Relaxed structures: Cd2SeTe

Biaxial strain was applied to Cd2SeTe in the (001) plane. Positive strain is tensile. Indices refer to the conventional cell of the ordered crystal (Cm). The atoms and the rest of the lattice relaxed, so that the only stress is the imposed one.

Cd2SeTe (Cm), relaxed in PBEsol (VASP):
{"group": "Cm", "cell": {"a": 23.082, "b": 4.452, "c": 7.269, "beta": 90.01}, "sites": [["Cd", "2a", 0.062, 0.5, 0.0128], ["Cd", "2a", 0.1177, 0, 0.487], ["Cd", "2a", 0.2222, 0, 0.9873], ["Cd", "2a", 0.2714, 0.5, 0.4852], ["Cd", "2a", 0.3816, 0.5, 0.0147], ["Cd", "2a", 0.445, 0, 0.5112], ["Se", "2a", 0.1152, 0, 0.1228], ["Se", "2a", 0.2239, 0, 0.6197], ["Se", "2a", 0.2717, 0.5, 0.1192], ["Te", "2a", 0.0601, 0.5, 0.627], ["Te", "2a", 0.3836, 0.5, 0.63], ["Te", "2a", 0.4455, 0, 0.128]]}

Cd2SeTe (Cm), -2% biaxial strain in the (001) plane, relaxed in PBEsol (VASP):
{"group": "Cm", "cell": {"a": 22.62, "b": 4.363, "c": 7.393, "beta": 90.01}, "sites": [["Cd", "2a", 0.0619, 0.5, 0.0099], ["Cd", "2a", 0.1174, 0, 0.4819], ["Cd", "2a", 0.2226, 0, 0.9817], ["Cd", "2a", 0.2713, 0.5, 0.4807], ["Cd", "2a", 0.3817, 0.5, 0.0112], ["Cd", "2a", 0.4452, 0, 0.509], ["Se", "2a", 0.1156, 0, 0.1258], ["Se", "2a", 0.2239, 0, 0.622], ["Se", "2a", 0.2714, 0.5, 0.1221], ["Te", "2a", 0.0604, 0.5, 0.632], ["Te", "2a", 0.3832, 0.5, 0.6347], ["Te", "2a", 0.4456, 0, 0.1338]]}

Cd2SeTe (Cm), -1% biaxial strain in the (001) plane, relaxed in PBEsol (VASP):
{"group": "Cm", "cell": {"a": 22.851, "b": 4.407, "c": 7.331, "beta": 90.01}, "sites": [["Cd", "2a", 0.062, 0.5, 0.0114], ["Cd", "2a", 0.1174, 0, 0.4845], ["Cd", "2a", 0.2224, 0, 0.9845], ["Cd", "2a", 0.2713, 0.5, 0.4829], ["Cd", "2a", 0.3817, 0.5, 0.0128], ["Cd", "2a", 0.4451, 0, 0.5101], ["Se", "2a", 0.1154, 0, 0.1243], ["Se", "2a", 0.2239, 0, 0.6209], ["Se", "2a", 0.2716, 0.5, 0.1206], ["Te", "2a", 0.0602, 0.5, 0.6296], ["Te", "2a", 0.3834, 0.5, 0.6322], ["Te", "2a", 0.4456, 0, 0.1309]]}

Cd2SeTe (Cm), +1% biaxial strain in the (001) plane, relaxed in PBEsol (VASP):
{"group": "Cm", "cell": {"a": 23.313, "b": 4.496, "c": 7.207, "beta": 90.01}, "sites": [["Cd", "2a", 0.0621, 0.5, 0.0144], ["Cd", "2a", 0.1177, 0, 0.4896], ["Cd", "2a", 0.2221, 0, 0.99], ["Cd", "2a", 0.2714, 0.5, 0.4873], ["Cd", "2a", 0.3817, 0.5, 0.0163], ["Cd", "2a", 0.4449, 0, 0.5123], ["Se", "2a", 0.1152, 0, 0.1214], ["Se", "2a", 0.2239, 0, 0.6186], ["Se", "2a", 0.2719, 0.5, 0.1176], ["Te", "2a", 0.0599, 0.5, 0.6247], ["Te", "2a", 0.3837, 0.5, 0.6275], ["Te", "2a", 0.4455, 0, 0.1252]]}

Cd2SeTe (Cm), +2% biaxial strain in the (001) plane, relaxed in PBEsol (VASP):
{"group": "Cm", "cell": {"a": 23.544, "b": 4.541, "c": 7.147, "beta": 90.0}, "sites": [["Cd", "2a", 0.0622, 0.5, 0.0158], ["Cd", "2a", 0.1177, 0, 0.4918], ["Cd", "2a", 0.2221, 0, 0.9924], ["Cd", "2a", 0.2714, 0.5, 0.4894], ["Cd", "2a", 0.3818, 0.5, 0.0181], ["Cd", "2a", 0.4447, 0, 0.5137], ["Se", "2a", 0.1151, 0, 0.1198], ["Se", "2a", 0.2238, 0, 0.6173], ["Se", "2a", 0.2721, 0.5, 0.1161], ["Te", "2a", 0.0597, 0.5, 0.6224], ["Te", "2a", 0.3838, 0.5, 0.6253], ["Te", "2a", 0.4455, 0, 0.1227]]}

Cd2SeTe (Cm), +2% biaxial strain in the (001) plane, other dimensions held, relaxed in PBEsol (VASP):
{"group": "Cm", "cell": {"a": 23.544, "b": 4.541, "c": 7.269, "beta": 90.01}, "sites": [["Cd", "2a", 0.0622, 0.5, 0.0134], ["Cd", "2a", 0.1177, 0, 0.49], ["Cd", "2a", 0.2221, 0, 0.9911], ["Cd", "2a", 0.2715, 0.5, 0.4883], ["Cd", "2a", 0.3819, 0.5, 0.0156], ["Cd", "2a", 0.4447, 0, 0.5114], ["Se", "2a", 0.1151, 0, 0.1217], ["Se", "2a", 0.2237, 0, 0.619], ["Se", "2a", 0.2722, 0.5, 0.1182], ["Te", "2a", 0.0597, 0.5, 0.624], ["Te", "2a", 0.3839, 0.5, 0.6272], ["Te", "2a", 0.4454, 0, 0.1248]]}
